Relaxed structures: CaSc4Ni5

Films of CaSc4Ni5 were cut with (110) or (101) faces. Each has the bulk's composition, and bare surfaces. Indices refer to the conventional cell of the ordered crystal (P4/mmm). The in-plane lattice was held at the bulk's, and all atoms relaxed.

CaSc4Ni5 (P4/mmm), relaxed in PBEsol:
{"group": "P4/mmm", "cell": {"a": 3.172, "c": 15.859}, "sites": [["Ca", "1a", 0, 0, 0], ["Ni", "1d", 0.5, 0.5, 0.5], ["Ni", "2h", 0.5, 0.5, 0.1274], ["Ni", "2h", 0.5, 0.5, 0.3107], ["Sc", "2g", 0, 0, 0.2106], ["Sc", "2g", 0, 0, 0.404]]}

The (110) surface of CaSc4Ni5 (P4/mmm), 9.0 Å film, relaxed in r2SCAN:
40
Lattice="16.0092 0 0 0 4.5195 0 0 0 19.7281" pbc="T T F"
Ca 0 2.26 6.08
Sc 3.384 2.26 6.467
Sc 6.457 2.26 6.486
Sc 9.552 2.26 6.486
Sc 12.625 2.26 6.467
Ni 2.068 0 6.74
Ni 13.942 0 6.74
Ni 4.913 0 6.791
Ni 8.005 0 6.801
Ni 11.096 0 6.791
Ni 1.968 2.26 8.518
Ni 14.041 2.26 8.518
Ni 4.935 2.26 8.635
Ni 8.005 2.26 8.619
Ni 11.074 2.26 8.635
Ca 0 0 8.681
Sc 3.329 0 8.813
Sc 6.448 0 8.785
Sc 9.561 0 8.785
Sc 12.68 0 8.813
Sc 3.329 2.26 10.915
Sc 6.448 2.26 10.943
Sc 9.561 2.26 10.943
Sc 12.68 2.26 10.915
Ca 0 2.26 11.047
Ni 4.935 0 11.093
Ni 8.005 0 11.109
Ni 11.074 0 11.093
Ni 1.968 0 11.21
Ni 14.041 0 11.21
Ni 4.913 2.26 12.937
Ni 8.005 2.26 12.927
Ni 11.096 2.26 12.937
Ni 2.068 2.26 12.988
Ni 13.942 2.26 12.988
Sc 6.457 0 13.242
Sc 9.552 0 13.242
Sc 3.384 0 13.261
Sc 12.625 0 13.261
Ca 0 0 13.648

The (110) surface of CaSc4Ni5 (P4/mmm), 9.0 Å film, relaxed in PBEsol:
40
Lattice="15.8588 0 0 0 4.4852 0 0 0 19.7281" pbc="T T F"
Ca 0 2.243 6.121
Sc 3.351 2.243 6.48
Sc 6.396 2.243 6.497
Sc 9.462 2.243 6.497
Sc 12.508 2.243 6.48
Ni 2.035 0 6.766
Ni 4.867 0 6.81
Ni 7.929 0 6.818
Ni 10.992 0 6.81
Ni 13.823 0 6.766
Ni 1.949 2.243 8.511
Ni 13.91 2.243 8.511
Ni 4.888 2.243 8.619
Ni 7.929 2.243 8.598
Ni 10.971 2.243 8.619
Ca 0 0 8.7
Sc 3.3 0 8.826
Sc 6.39 0 8.796
Sc 9.469 0 8.796
Sc 12.559 0 8.826
Sc 3.3 2.243 10.903
Sc 6.39 2.243 10.932
Sc 9.469 2.243 10.932
Sc 12.559 2.243 10.903
Ca 0 2.243 11.028
Ni 4.888 0 11.109
Ni 7.929 0 11.13
Ni 10.971 0 11.109
Ni 1.949 0 11.218
Ni 13.91 0 11.218
Ni 4.867 2.243 12.918
Ni 7.929 2.243 12.91
Ni 10.992 2.243 12.918
Ni 2.035 2.243 12.962
Ni 13.823 2.243 12.962
Sc 3.351 0 13.248
Sc 6.396 0 13.231
Sc 9.462 0 13.231
Sc 12.508 0 13.248
Ca 0 0 13.607

The (101) surface of CaSc4Ni5 (P4/mmm), 12.4 Å film, relaxed in r2SCAN:
40
Lattice="16.325 0 0 0 3.1958 0 0 0 24.8433" pbc="T T F"
Sc 8.947 0 6.714
Ni 1.823 1.598 6.799
Sc 12.173 0 7.114
Ca 15.777 0 7.41
Ni 4.497 1.598 7.377
Ni 7.658 1.598 8.114
Ni 10.438 1.598 8.236
Sc 2.729 0 8.418
Ni 13.331 1.598 8.669
Sc 5.75 0 8.953
Ni 0.969 1.598 9.5
Sc 8.803 0 9.804
Sc 11.805 0 10.209
Ni 3.923 1.598 10.263
Ca 15.056 0 10.743
Ni 6.92 1.598 10.915
Sc 1.968 0 11.447
Ni 9.993 1.598 11.623
Sc 5.078 0 12.042
Ni 12.791 1.598 12.044
Sc 8.107 0 12.801
Ni 0.394 1.598 12.8
Ni 3.193 1.598 13.22
Sc 11.218 0 13.396
Ni 6.266 1.598 13.929
Ca 14.455 0 14.1
Sc 1.381 0 14.635
Ni 9.263 1.598 14.58
Sc 4.383 0 15.04
Ni 12.217 1.598 15.343
Sc 7.436 0 15.891
Ni 16.18 1.598 16.175
Sc 10.456 0 16.425
Ni 2.748 1.598 16.607
Ni 5.527 1.598 16.73
Ca 13.733 0 17.433
Ni 8.688 1.598 17.466
Sc 1.012 0 17.729
Ni 11.363 1.598 18.045
Sc 4.239 0 18.129

The (101) surface of CaSc4Ni5 (P4/mmm), 12.4 Å film, relaxed in PBEsol:
40
Lattice="16.1728 0 0 0 3.1715 0 0 0 24.8433" pbc="T T F"
Sc 8.862 0 6.752
Ni 1.813 1.586 6.833
Sc 12.071 0 7.152
Ca 15.638 0 7.441
Ni 4.469 1.586 7.409
Ni 7.579 1.586 8.145
Ni 10.343 1.586 8.27
Sc 2.704 0 8.448
Ni 13.217 1.586 8.708
Sc 5.686 0 8.988
Ni 0.95 1.586 9.522
Sc 8.721 0 9.822
Sc 11.7 0 10.224
Ni 3.874 1.586 10.295
Ca 14.915 0 10.754
Ni 6.852 1.586 10.925
Sc 1.938 0 11.453
Ni 9.913 1.586 11.624
Ni 12.686 1.586 12.043
Sc 5.025 0 12.053
Sc 8.037 0 12.79
Ni 0.376 1.586 12.801
Ni 3.15 1.586 13.219
Sc 11.125 0 13.39
Ni 6.21 1.586 13.918
Ca 14.32 0 14.09
Ni 9.189 1.586 14.548
Sc 1.363 0 14.619
Sc 4.341 0 15.021
Ni 12.113 1.586 15.321
Sc 7.377 0 15.855
Ni 16.019 1.586 16.136
Sc 10.359 0 16.395
Ni 2.72 1.586 16.573
Ni 5.483 1.586 16.698
Ca 13.597 0 17.402
Ni 8.593 1.586 17.434
Sc 0.991 0 17.691
Ni 11.25 1.586 18.01
Sc 4.201 0 18.091
